Relaxed structures: La2Si2O7

One point defect at a time was put into La2Si2O7: Si vacancy (site 1 of 4); La vacancy (site 1 of 4); La vacancy (site 2 of 4). The perfect cell has 44 atoms. Its lattice was held, and the atoms relaxed.

La2Si2O7 (P-1), relaxed in N12 (VASP):
{"group": "P-1", "cell": {"a": 6.781, "b": 6.853, "c": 12.472, "alpha": 84.05, "beta": 88.8, "gamma": 88.5}, "sites": [["La", "2i", 0.0747, 0.8347, 0.1547], ["La", "2i", 0.2457, 0.1941, 0.3586], ["La", "2i", 0.3235, 0.7588, 0.8643], ["La", "2i", 0.3722, 0.3714, 0.6385], ["O", "2i", 0.0026, 0.8271, 0.9477], ["O", "2i", 0.027, 0.3638, 0.6549], ["O", "2i", 0.0586, 0.494, 0.1446], ["O", "2i", 0.0707, 0.911, 0.7085], ["O", "2i", 0.0938, 0.7837, 0.5227], ["O", "2i", 0.2933, 0.1259, 0.8427], ["O", "2i", 0.2948, 0.8407, 0.3368], ["O", "2i", 0.3021, 0.4987, 0.4456], ["O", "2i", 0.3032, 0.393, 0.9879], ["O", "2i", 0.3054, 0.0908, 0.5485], ["O", "2i", 0.308, 0.1797, 0.1719], ["O", "2i", 0.3756, 0.814, 0.048], ["O", "2i", 0.4006, 0.7475, 0.6548], ["O", "2i", 0.4695, 0.456, 0.8064], ["Si", "2i", 0.1589, 0.6877, 0.4109], ["Si", "2i", 0.1623, 0.3163, 0.0918], ["Si", "2i", 0.224, 0.892, 0.6095], ["Si", "2i", 0.4273, 0.2778, 0.8976]]}

La2Si2O7 (P-1), relaxed in r2SCAN+D3(BJ)-ATM (our DFT code):
{"group": "P-1", "cell": {"a": 6.797, "b": 6.845, "c": 12.48, "alpha": 82.53, "beta": 88.05, "gamma": 89.01}, "sites": [["La", "2i", 0.0822, 0.834, 0.1561], ["La", "2i", 0.2367, 0.2211, 0.3496], ["La", "2i", 0.3222, 0.7644, 0.8606], ["La", "2i", 0.3685, 0.3663, 0.6396], ["O", "2i", 0.0041, 0.8265, 0.9528], ["O", "2i", 0.016, 0.3679, 0.6547], ["O", "2i", 0.0595, 0.479, 0.1509], ["O", "2i", 0.077, 0.9178, 0.7087], ["O", "2i", 0.0914, 0.7838, 0.5246], ["O", "2i", 0.2942, 0.1413, 0.8375], ["O", "2i", 0.2986, 0.8554, 0.336], ["O", "2i", 0.2993, 0.4068, 0.9812], ["O", "2i", 0.304, 0.0992, 0.5405], ["O", "2i", 0.3085, 0.5069, 0.4476], ["O", "2i", 0.3088, 0.1684, 0.1639], ["O", "2i", 0.381, 0.816, 0.0441], ["O", "2i", 0.4021, 0.7507, 0.6529], ["O", "2i", 0.4956, 0.4637, 0.8029], ["Si", "2i", 0.1623, 0.3143, 0.0875], ["Si", "2i", 0.1644, 0.696, 0.412], ["Si", "2i", 0.227, 0.897, 0.6061], ["Si", "2i", 0.432, 0.2861, 0.8956]]}

A neutral Si vacancy (site 1 of 4) in La2Si2O7 (P-1), 44-atom cell, spin-polarized, relaxed in r2SCAN (our DFT code) (doubtful):
43
Lattice="6.8199 -0.021 0.0382 0.1559 6.8729 0.069 0.3074 1.4281 12.4309" pbc="T T T"
O 4.83 4.062 0.326
O 6.775 1.257 0.561
O 2.726 5.671 0.704
Si 1.142 2.272 1.004
Si 3.996 5.001 1.415
La 4.651 1.75 1.722
O 2.169 1.367 1.912
O 0.575 3.42 1.975
La 0.727 5.927 2.052
O 4.987 6.07 2.148
O 3.57 3.905 2.541
O 6.353 1.006 3.6
La 1.628 2.271 4.049
O 7 4.702 4.341
O 2.249 6.337 4.268
O 4.137 2.124 4.402
La 4.547 4.847 4.607
Si 5.392 1.231 4.91
Si 1.371 5.356 5.237
O 2.361 4.045 5.606
O 5.113 6.794 5.777
O 6.383 2.155 5.91
O 0.929 5.974 6.637
O 4.948 4.158 6.973
Si 5.923 2.895 7.326
O 2.742 7.488 7.37
O 3.303 6.569 7.925
La 2.77 3.327 7.967
O 0.413 3.377 8.102
O 5.005 1.92 8.242
La 6.093 6.218 8.24
O 0.87 7.347 9.307
O 3.454 4.526 9.862
O 2.288 2.305 10.35
La 6.502 2.277 10.501
O 6.562 4.808 10.529
O 5.072 6.995 10.567
La 2.545 6.699 10.789
Si 3.192 3.441 11.066
Si 6.041 6.019 11.451
O 4.477 2.843 11.802
O 7.238 6.926 12.094
O 2.29 4.304 12.155

A neutral Si vacancy (site 1 of 4) in La2Si2O7 (P-1), 44-atom cell, spin-polarized, relaxed in PBEsol (our DFT code):
43
Lattice="6.7809 -0.0264 0.0476 0.1495 6.8312 0.0762 0.3221 1.4326 12.358" pbc="T T T"
O 4.804 4.007 0.334
O 6.724 1.236 0.565
O 2.696 5.64 0.679
Si 1.134 2.263 0.999
Si 3.963 4.968 1.41
La 4.623 1.739 1.729
O 2.164 1.351 1.908
O 0.57 3.418 1.976
La 0.726 5.915 2.044
O 4.959 6.035 2.157
O 3.522 3.872 2.542
O 6.32 1.001 3.555
La 1.617 2.306 4.015
O 2.247 6.325 4.212
O 6.956 4.678 4.318
O 4.114 2.149 4.379
La 4.513 4.83 4.579
Si 5.366 1.232 4.879
Si 1.364 5.366 5.207
O 2.358 4.054 5.599
O 5.052 6.759 5.764
O 6.398 2.144 5.86
O 0.885 6.024 6.585
O 4.951 4.144 6.93
Si 5.939 2.881 7.285
O 2.599 7.446 7.583
La 2.809 3.265 7.914
O 3.289 6.511 8.015
O 0.471 3.357 8.061
O 5.008 1.898 8.195
La 5.993 6.197 8.171
O 0.835 7.296 9.268
O 3.488 4.471 9.79
O 2.289 2.256 10.287
O 6.545 4.765 10.449
La 6.491 2.271 10.451
O 5.047 6.964 10.499
La 2.553 6.63 10.713
Si 3.206 3.396 11.002
Si 6.029 5.982 11.376
O 4.486 2.798 11.762
O 0.446 6.926 11.978
O 2.295 4.299 12.067

A neutral Si vacancy (site 1 of 4) in La2Si2O7 (P-1), 44-atom cell, spin-polarized, relaxed in r2SCAN+D3(BJ)-ATM (our DFT code):
43
Lattice="6.797 -0.0294 0.0534 0.1468 6.843 0.0883 0.3327 1.4562 12.39" pbc="T T T"
O 4.807 4.025 0.361
O 6.75 1.24 0.576
O 2.714 5.655 0.703
Si 1.134 2.267 1.006
Si 3.966 4.977 1.433
La 4.637 1.741 1.742
O 2.16 1.363 1.912
O 0.554 3.409 1.974
La 0.728 5.916 2.058
O 4.961 6.036 2.174
O 3.514 3.891 2.558
O 6.336 0.995 3.608
La 1.63 2.286 4.045
O 6.988 4.689 4.349
O 2.263 6.329 4.257
O 4.139 2.141 4.415
La 4.534 4.844 4.607
Si 5.385 1.235 4.92
Si 1.375 5.364 5.23
O 2.356 4.055 5.618
O 5.08 6.777 5.807
O 6.39 2.151 5.912
O 0.916 6.015 6.605
O 4.941 4.148 6.962
Si 5.922 2.895 7.321
O 2.742 7.444 7.366
O 3.295 6.523 7.93
La 2.782 3.304 7.954
O 0.422 3.408 8.086
O 5.003 1.916 8.232
La 6.072 6.196 8.245
O 0.883 7.352 9.275
O 3.492 4.518 9.834
O 2.303 2.316 10.33
La 6.503 2.283 10.487
O 6.577 4.808 10.527
O 5.069 6.982 10.562
La 2.55 6.684 10.756
Si 3.214 3.447 11.043
Si 6.041 6.012 11.446
O 4.489 2.846 11.79
O 2.31 4.326 12.119
O 7.233 6.928 12.085

A neutral La vacancy (site 1 of 4) in La2Si2O7 (P-1), 44-atom cell, spin-polarized, relaxed in r2SCAN (our DFT code):
43
Lattice="6.8199 -0.021 0.0382 0.1559 6.8729 0.069 0.3074 1.4281 12.4309" pbc="T T T"
O 4.843 4.067 0.301
O 2.734 5.655 0.624
O 6.85 1.114 0.859
Si 1.218 2.189 1.142
Si 3.995 5.02 1.386
La 4.779 1.771 1.845
O 0.56 3.425 1.937
La 0.74 5.902 2.04
O 2.284 1.376 2.086
O 4.986 6.09 2.114
O 3.589 3.94 2.519
O 6.424 0.931 3.722
O 2.285 6.285 4.212
La 1.782 1.981 4.368
O 4.252 2.174 4.364
O 6.889 4.806 4.353
La 4.489 4.856 4.57
Si 5.436 1.25 4.976
Si 1.346 5.336 5.141
O 2.285 4.082 5.594
O 5.048 6.836 5.828
O 6.393 2.184 5.973
O 0.919 6.177 6.486
O 2.293 1.455 6.734
O 4.856 4.144 6.921
Si 5.905 2.969 7.355
Si 1.897 7.009 7.539
La 2.679 3.44 8.035
O 0.293 3.707 8.07
O 3.064 6.053 8.111
O 4.971 1.892 8.151
La 5.564 6.267 8.188
O 0.9 7.295 8.775
O 3.669 4.408 10.067
O 2.522 2.1 10.317
O 4.945 6.835 10.467
O 6.982 5.112 10.682
La 2.464 6.602 10.706
Si 3.255 3.273 11.124
Si 5.984 6.137 11.461
O 4.544 2.61 11.9
O 7.229 6.978 12.066
O 2.347 4.089 12.228

A neutral La vacancy (site 1 of 4) in La2Si2O7 (P-1), 44-atom cell, spin-polarized, relaxed in PBEsol (our DFT code):
43
Lattice="6.7809 -0.0264 0.0476 0.1495 6.8312 0.0762 0.3221 1.4326 12.358" pbc="T T T"
O 4.856 4.09 0.308
O 2.686 5.616 0.644
O 6.779 1.067 0.831
Si 1.185 2.178 1.105
Si 3.97 4.999 1.404
La 4.718 1.765 1.813
O 0.469 3.403 1.879
O 2.239 1.368 2.069
La 0.72 5.876 2.077
O 4.944 6.054 2.189
O 3.533 3.891 2.51
O 6.408 0.906 3.672
O 2.268 6.255 4.214
O 4.221 2.167 4.333
O 6.864 4.719 4.327
La 1.771 1.958 4.354
La 4.476 4.798 4.558
Si 5.412 1.229 4.93
Si 1.343 5.272 5.135
O 2.318 4.032 5.58
O 5.005 6.765 5.784
O 6.394 2.156 5.916
O 0.87 6.078 6.501
O 2.277 1.408 6.671
O 4.918 4.164 6.914
Si 5.904 2.908 7.337
Si 1.872 6.938 7.515
La 2.763 3.364 8.001
O 0.391 3.565 8.048
O 4.899 1.858 8.057
O 3.033 5.985 8.118
La 5.487 6.282 8.147
O 0.882 7.29 8.759
O 3.723 4.399 10.021
O 2.546 2.104 10.197
O 4.919 6.882 10.417
O 6.99 5.249 10.531
La 2.468 6.569 10.678
Si 3.305 3.237 11.079
Si 6.002 6.22 11.408
O 4.475 2.61 11.99
O 7.214 7.119 12.047
O 2.282 4.097 12.092

A neutral La vacancy (site 1 of 4) in La2Si2O7 (P-1), 44-atom cell, spin-polarized, relaxed in N12 (VASP):
43
Lattice="6.7807 0.0017 0.0053 0.1779 6.8504 -0.0037 0.2503 1.2944 12.4023" pbc="T T T"
O 4.775 4.159 0.158
O 2.644 5.604 0.622
O 6.792 1.059 0.871
Si 1.125 2.18 1.151
Si 3.968 5.036 1.308
La 4.711 1.779 1.768
O 0.358 3.439 1.773
La 0.666 5.85 1.996
O 4.934 6.12 2.015
O 2.202 1.505 2.154
O 3.678 3.926 2.426
O 6.431 0.923 3.657
O 2.274 6.151 4.13
O 6.842 4.755 4.244
O 4.245 2.159 4.291
La 1.826 1.771 4.486
La 4.475 4.768 4.504
Si 5.427 1.238 4.877
Si 1.343 5.208 5.066
O 2.287 3.97 5.512
O 5.016 6.81 5.618
O 6.372 2.138 5.888
O 0.936 6.076 6.391
O 2.28 1.319 6.791
O 4.984 4.194 6.854
Si 5.95 2.953 7.279
Si 1.886 6.856 7.487
O 4.958 1.945 8.04
La 2.806 3.349 7.967
O 0.469 3.507 7.984
O 3.055 5.912 8.033
La 5.458 6.43 7.975
O 0.891 7.101 8.719
O 3.44 4.279 10.072
O 2.513 1.919 10.271
O 4.873 6.667 10.273
O 6.947 5.041 10.6
La 2.405 6.428 10.643
Si 3.137 3.122 11.128
Si 5.886 6.038 11.312
O 7.112 6.9 11.919
O 4.358 2.539 11.97
O 2.16 3.883 12.193

A neutral La vacancy (site 1 of 4) in La2Si2O7 (P-1), 44-atom cell, spin-polarized, relaxed in r2SCAN+D3(BJ)-ATM (our DFT code):
43
Lattice="6.797 -0.0294 0.0534 0.1468 6.843 0.0883 0.3327 1.4562 12.39" pbc="T T T"
O 4.824 4.051 0.333
O 2.732 5.657 0.629
O 0.046 1.123 0.796
Si 1.224 2.188 1.123
Si 3.974 5.01 1.409
La 4.794 1.78 1.857
O 0.55 3.409 1.929
O 2.295 1.378 2.065
La 0.743 5.881 2.051
O 4.97 6.066 2.147
O 3.541 3.935 2.537
O 6.416 0.914 3.735
O 2.281 6.278 4.215
La 1.784 2.009 4.33
O 4.255 2.167 4.366
O 6.871 4.773 4.37
La 4.474 4.842 4.578
Si 5.428 1.235 4.987
Si 1.343 5.33 5.141
O 2.28 4.08 5.599
O 5.03 6.797 5.867
O 6.386 2.166 5.987
O 0.912 6.166 6.486
O 2.313 1.471 6.703
O 4.806 4.089 6.92
Si 5.88 2.943 7.358
Si 1.891 7.006 7.529
La 2.633 3.439 8.036
O 7.052 3.699 8.125
O 3.042 6.039 8.121
O 4.958 1.85 8.162
La 5.56 6.167 8.223
O 0.891 7.314 8.757
O 3.769 4.403 10.032
O 2.522 2.146 10.278
O 4.942 6.859 10.464
O 6.967 5.126 10.66
La 2.476 6.62 10.683
Si 3.298 3.287 11.088
Si 5.983 6.151 11.451
O 4.569 2.607 11.884
O 7.23 6.993 12.048
O 2.384 4.129 12.171

A neutral La vacancy (site 2 of 4) in La2Si2O7 (P-1), 44-atom cell, spin-polarized, relaxed in r2SCAN (our DFT code):
43
Lattice="6.8199 -0.021 0.0382 0.1559 6.8729 0.069 0.3074 1.4281 12.4309" pbc="T T T"
O 4.76 4.22 0.318
O 0.108 1.152 0.582
O 2.793 6.08 0.753
Si 1.239 2.217 1.087
Si 4.004 5.187 1.408
La 4.828 1.936 1.756
O 0.442 3.379 1.868
La 0.681 5.866 2.036
O 2.263 1.381 2.084
O 5.012 6.235 2.114
O 3.516 4.092 2.481
O 6.437 0.966 3.654
O 4.267 2.232 4.272
O 6.811 4.79 4.317
O 2.205 6.227 4.263
La 1.802 1.815 4.479
La 4.422 4.857 4.619
Si 5.425 1.271 4.896
Si 1.249 5.26 5.172
O 2.203 3.994 5.582
O 4.96 6.88 5.724
O 6.375 2.137 5.953
O 0.793 6.064 6.531
O 2.251 1.286 6.791
O 4.97 4.159 6.914
Si 5.914 2.9 7.363
Si 1.776 6.875 7.63
La 2.76 3.346 7.981
O 2.941 5.834 8.052
O 4.942 1.928 8.223
O 0.349 3.382 8.205
La 5.324 6.341 8.198
O 0.739 7.277 8.782
O 4.115 4.452 10.054
O 2.315 2.596 10.256
La 6.768 2.058 10.478
O 5.353 7.018 10.478
O 6.616 4.641 10.866
Si 3.334 3.466 11.133
Si 6.083 6.049 11.513
O 4.657 2.78 11.778
O 0.524 6.872 12.069
O 2.505 4.218 12.318

A neutral La vacancy (site 2 of 4) in La2Si2O7 (P-1), 44-atom cell, spin-polarized, relaxed in PBEsol (our DFT code):
43
Lattice="6.7809 -0.0264 0.0476 0.1495 6.8312 0.0762 0.3221 1.4326 12.358" pbc="T T T"
O 4.75 4.116 0.332
O 0.09 1.227 0.533
O 2.718 5.941 0.771
Si 1.234 2.274 1.074
Si 3.957 5.111 1.397
La 4.718 1.876 1.746
O 0.41 3.461 1.813
La 0.684 5.916 2.003
O 2.187 1.43 2.123
O 4.976 6.157 2.137
O 3.507 4 2.5
O 6.4 0.958 3.61
O 2.231 6.226 4.25
O 4.221 2.206 4.285
O 6.8 4.749 4.283
La 1.79 1.833 4.457
La 4.422 4.814 4.58
Si 5.397 1.241 4.876
Si 1.269 5.243 5.144
O 2.232 3.979 5.57
O 4.948 6.802 5.736
O 6.383 2.117 5.907
O 0.778 6.039 6.511
O 2.262 1.31 6.773
O 4.962 4.132 6.891
Si 5.914 2.864 7.327
Si 1.776 6.845 7.602
La 2.785 3.35 7.97
O 2.945 5.81 8.019
O 4.935 1.879 8.179
O 0.399 3.347 8.156
La 5.312 6.252 8.211
O 0.738 7.264 8.767
O 4.184 4.386 9.967
O 2.322 2.635 10.21
La 6.698 2.139 10.464
O 5.289 7.033 10.451
O 6.453 4.636 10.601
Si 3.412 3.441 11.103
Si 6.048 5.985 11.422
O 4.614 2.642 11.847
O 0.49 6.894 11.984
O 2.562 4.257 12.257

A neutral La vacancy (site 2 of 4) in La2Si2O7 (P-1), 44-atom cell, spin-polarized, relaxed in N12 (VASP):
43
Lattice="6.7807 0.0017 0.0053 0.1779 6.8504 -0.0037 0.2503 1.2944 12.4023" pbc="T T T"
O 4.701 4.274 0.176
O 0.109 1.165 0.583
O 2.7 5.985 0.808
Si 1.222 2.23 1.08
Si 3.998 5.201 1.318
La 4.761 1.942 1.688
O 0.397 3.434 1.739
O 5.005 6.29 1.941
La 0.642 5.87 1.951
O 2.196 1.487 2.157
O 3.716 4.064 2.419
O 6.427 0.962 3.617
O 4.233 2.172 4.228
O 6.745 4.753 4.218
O 2.203 6.095 4.182
La 1.828 1.66 4.531
La 4.398 4.75 4.567
Si 5.395 1.227 4.832
Si 1.235 5.151 5.086
O 2.166 3.888 5.519
O 4.939 6.816 5.569
O 6.312 2.08 5.91
O 0.809 5.988 6.425
O 2.235 1.203 6.841
O 4.952 4.115 6.87
Si 5.881 2.856 7.307
Si 1.742 6.775 7.557
La 2.73 3.298 7.961
O 2.896 5.744 7.985
La 5.237 6.333 8.038
O 4.903 1.902 8.166
O 0.369 3.265 8.159
O 0.683 7.164 8.675
O 4.021 4.316 10.015
O 2.251 2.488 10.2
O 5.304 6.89 10.293
La 6.691 1.975 10.419
O 6.497 4.499 10.763
Si 3.285 3.317 11.087
Si 5.968 5.906 11.353
O 4.587 2.605 11.718
O 0.428 6.742 11.942
O 2.481 4.009 12.306

A neutral La vacancy (site 2 of 4) in La2Si2O7 (P-1), 44-atom cell, spin-polarized, relaxed in r2SCAN+D3(BJ)-ATM (our DFT code):
43
Lattice="6.797 -0.0294 0.0534 0.1468 6.843 0.0883 0.3327 1.4562 12.39" pbc="T T T"
O 4.745 4.175 0.363
O 0.108 1.143 0.574
O 2.794 6.067 0.741
Si 1.236 2.209 1.08
Si 3.974 5.155 1.43
La 4.818 1.913 1.772
O 0.435 3.351 1.885
La 0.693 5.838 2.047
O 2.267 1.365 2.063
O 4.989 6.183 2.157
O 3.433 4.08 2.497
O 6.417 0.953 3.654
O 4.264 2.236 4.272
O 6.804 4.763 4.331
O 2.202 6.237 4.272
La 1.794 1.855 4.443
La 4.414 4.856 4.617
Si 5.415 1.271 4.9
Si 1.253 5.263 5.176
O 2.214 4.002 5.582
O 4.943 6.855 5.752
O 6.373 2.136 5.947
O 0.786 6.053 6.537
O 2.255 1.303 6.752
O 4.963 4.15 6.904
Si 5.908 2.896 7.355
Si 1.778 6.868 7.622
La 2.768 3.34 7.962
O 2.942 5.827 8.043
O 4.939 1.922 8.212
O 0.359 3.398 8.184
La 5.323 6.306 8.221
O 0.754 7.274 8.782
O 4.134 4.463 10.017
O 2.333 2.609 10.235
La 6.762 2.076 10.465
O 5.341 7.016 10.497
O 6.608 4.643 10.843
Si 3.35 3.49 11.103
Si 6.086 6.041 11.513
O 4.66 2.798 11.766
O 0.554 6.866 12.05
O 2.512 4.259 12.271
